Relaxed structures: Ge3Si3N8

In Ge3Si3N8, one Ge atom in 6 (site 1 of 2) was replaced by Al, Ga or Sn. All runs used one cell of 28 atoms, in which the atoms and the lattice relaxed.

Ge3Si3N8 (P3), relaxed in r2SCAN (VASP):
{"group": "P3", "cell": {"a": 7.974, "c": 5.791}, "sites": [["Ge", "3d", 0.0755, 0.567, 0.1901], ["Ge", "3d", 0.0901, 0.2582, 0.4951], ["N", "1a", 0, 0, 0.4962], ["N", "1a", 0, 0, 0.9833], ["N", "1b", "1/3", "2/3", 0.1296], ["N", "1c", "2/3", "1/3", 0.6476], ["N", "3d", 0.0011, 0.3098, 0.2261], ["N", "3d", 0.0372, 0.6438, 0.478], ["N", "3d", 0.3269, 0.0055, 0.7467], ["N", "3d", 0.3858, 0.3335, 0.9572], ["Si", "3d", 0.2494, 0.0831, 0.9844], ["Si", "3d", 0.5155, 0.4278, 0.701]]}

Ge3Si3N8 (P3), relaxed in PBEsol (VASP):
{"group": "P3", "cell": {"a": 7.988, "c": 5.799}, "sites": [["Ge", "3d", 0.258, 0.0895, 0.5047], ["Ge", "3d", 0.508, 0.4319, 0.8097], ["N", "1a", 0, 0, 0.0161], ["N", "1a", 0, 0, 0.5034], ["N", "1b", "1/3", "2/3", 0.3536], ["N", "1c", "2/3", "1/3", 0.8711], ["N", "3d", 0.0061, 0.3275, 0.2536], ["N", "3d", 0.0516, 0.6665, 0.0424], ["N", "3d", 0.311, 0.0022, 0.7736], ["N", "3d", 0.3923, 0.3552, 0.5226], ["Si", "3d", 0.0828, 0.2495, 0.0152], ["Si", "3d", 0.088, 0.5734, 0.2994]]}

Al substituting for Ge (site 1 of 2) in Ge3Si3N8 (P3), 1 in 6, spin-polarized, relaxed in r2SCAN (VASP):
28
Lattice="0.0094 -0.0004 5.7897 7.9906 -0.0047 0.013 -3.9993 6.9117 -0.007" pbc="T T T"
N -0.006 4.606 0.806
Ge 1.448 3.511 1.105
Al -1.712 3.885 1.092
Ge 0.229 6.414 1.1
N 2.473 0.011 1.32
N -1.22 2.122 1.305
N 2.768 4.775 1.314
Ge -0.325 1.79 2.843
N 1.276 2.718 2.766
N -2.257 4.441 2.767
N 1.001 6.655 2.763
Ge 2.602 5.741 2.867
Ge -2.276 6.253 2.867
N -3.984 6.904 2.882
N 4.002 2.313 3.755
Si 4.23 0.619 4.061
Si 2.414 2.959 4.056
Si 5.368 3.369 4.078
N 2.604 0.044 4.325
N 6.668 2.212 4.33
N 2.695 4.657 4.333
N 5.127 0.357 5.539
N 1.752 2.307 5.539
N 5.117 4.244 5.541
Si 1.674 0.572 5.702
Si 6.675 1.154 5.721
Si 3.686 5.163 5.69
N -3.985 6.904 5.669

Al substituting for Ge (site 1 of 2) in Ge3Si3N8 (P3), 1 in 6, spin-polarized, relaxed in PBEsol (VASP):
28
Lattice="0.0094 -0.0021 5.782 8.017 -0.0046 0.0129 -4.0125 6.9333 -0.009" pbc="T T T"
N -0.001 4.621 0.76
Ge 1.422 3.537 1.095
Al -1.687 3.922 1.085
Ge 0.234 6.397 1.09
N -1.206 2.14 1.304
N 2.763 4.795 1.315
N -1.529 6.92 1.312
Ge -0.317 1.801 2.846
N 1.282 2.719 2.756
N -2.277 4.456 2.761
N 1.011 6.681 2.753
Ge 2.602 5.759 2.868
Ge -2.281 6.263 2.869
N -3.997 6.925 2.893
N 4.014 2.319 3.745
Si 2.42 2.958 4.048
Si 4.251 0.622 4.053
Si 5.377 3.381 4.068
N 2.613 0.053 4.318
N 6.68 2.212 4.321
N 2.709 4.665 4.327
N 5.141 0.36 5.54
N 1.759 2.313 5.539
N 5.134 4.255 5.538
Si 1.686 0.578 5.701
Si 6.687 1.154 5.716
Si 3.698 5.171 5.688
N -3.999 6.924 5.661

Ga substituting for Ge (site 1 of 2) in Ge3Si3N8 (P3), 1 in 6, spin-polarized, relaxed in r2SCAN (VASP):
28
Lattice="0.0173 0.0095 5.8276 7.987 -0.0127 0.0239 -4.0045 6.9223 -0.0006" pbc="T T T"
N 0.028 4.624 0.841
Ge 1.495 3.482 1.139
Ga -1.773 3.875 1.102
Ge 0.23 6.475 1.137
N 2.476 0.022 1.334
N 6.778 2.077 1.336
N 2.783 4.771 1.336
N 1.271 2.726 2.8
N -2.247 4.475 2.821
N 0.997 6.661 2.8
Ge -0.327 1.776 2.863
Ge 2.612 5.749 2.891
Ge -2.286 6.285 2.899
N -3.985 6.917 2.899
N 4 2.316 3.779
Si 4.23 0.623 4.096
Si 2.415 2.969 4.096
Si 5.368 3.366 4.11
N 2.607 0.049 4.363
N 6.67 2.215 4.367
N 2.672 4.67 4.372
N 5.085 4.261 5.546
N 5.134 0.363 5.576
N 1.757 2.313 5.584
Si 1.672 0.569 5.742
Si 3.669 5.191 5.726
N 4.003 6.91 5.732
Si 6.695 1.151 5.756

Ga substituting for Ge (site 1 of 2) in Ge3Si3N8 (P3), 1 in 6, spin-polarized, relaxed in PBEsol (VASP):
28
Lattice="0.015 0.006 5.7964 8.0213 -0.01 0.0205 -4.0193 6.9518 -0.0031" pbc="T T T"
N 0.027 4.644 0.748
Ge 1.433 3.541 1.109
Ga -1.703 3.931 1.088
Ge 0.231 6.422 1.108
N -1.186 2.115 1.308
N 2.767 4.809 1.33
N -1.531 6.944 1.328
N 1.284 2.73 2.773
N -2.285 4.489 2.799
N 1.008 6.701 2.773
Ge -0.309 1.803 2.861
Ge 2.601 5.776 2.884
Ge -2.283 6.293 2.89
N -4.002 6.946 2.91
N 4.016 2.323 3.754
Si 4.255 0.628 4.069
Si 2.424 2.969 4.067
Si 5.376 3.381 4.085
N 2.616 0.062 4.336
N 6.684 2.216 4.337
N 2.703 4.68 4.344
N 5.11 4.267 5.537
N 5.147 0.37 5.559
N 1.77 2.324 5.563
Si 1.693 0.586 5.723
Si 6.698 1.154 5.729
Si 3.69 5.194 5.706
N -3.999 6.949 5.676

Sn substituting for Ge (site 1 of 2) in Ge3Si3N8 (P3), 1 in 6, relaxed in r2SCAN (VASP):
28
Lattice="0.0312 0.0155 5.8516 8.0441 -0.0051 0.043 -4.0265 6.9475 -0.0029" pbc="T T T"
N 0.169 4.68 0.727
Sn -1.674 4 1.059
Ge 0.273 6.451 1.146
Ge 1.51 3.527 1.157
N -1.185 2.061 1.334
N -1.544 6.849 1.321
N 2.831 4.8 1.368
N 1.301 2.721 2.827
N 1.024 6.713 2.825
Ge -0.298 1.787 2.909
N -2.31 4.521 2.886
Ge 2.632 5.785 2.918
Ge -2.306 6.341 2.951
N 4.033 6.945 2.97
N 4.016 2.316 3.794
Si 4.269 0.624 4.13
Si 2.429 2.979 4.135
Si 5.366 3.357 4.123
N 2.634 0.056 4.398
N 6.713 2.253 4.413
N 2.696 4.692 4.391
N 5.054 4.278 5.537
N 5.174 0.417 5.626
N 1.819 2.314 5.648
Si 3.658 5.241 5.75
Si 1.702 0.575 5.786
Si 6.746 1.159 5.793
N 4.047 6.953 5.769

Sn substituting for Ge (site 1 of 2) in Ge3Si3N8 (P3), 1 in 6, relaxed in PBEsol (VASP):
28
Lattice="0.0317 0.0155 5.8597 8.0551 -0.0065 0.0436 -4.0332 6.96 -0.0033" pbc="T T T"
N 0.167 4.687 0.719
Sn -1.678 4.015 1.061
Ge 0.278 6.457 1.149
Ge 1.504 3.53 1.158
N -1.184 2.073 1.338
N -1.541 6.854 1.326
N 2.824 4.809 1.371
N 1.301 2.719 2.827
N 1.032 6.723 2.827
Ge -0.3 1.789 2.914
N -2.321 4.535 2.886
Ge 2.638 5.792 2.923
Ge -2.309 6.356 2.957
N 4.037 6.957 2.977
N 4.022 2.316 3.794
Si 4.284 0.624 4.136
Si 2.432 2.976 4.14
Si 5.37 3.364 4.127
N 2.64 0.059 4.404
N 6.72 2.255 4.418
N 2.699 4.696 4.395
N 5.062 4.289 5.546
N 5.184 0.413 5.638
N 1.819 2.318 5.66
Si 1.707 0.574 5.798
Si 6.757 1.163 5.804
Si 3.658 5.251 5.758
N 4.052 6.966 5.781
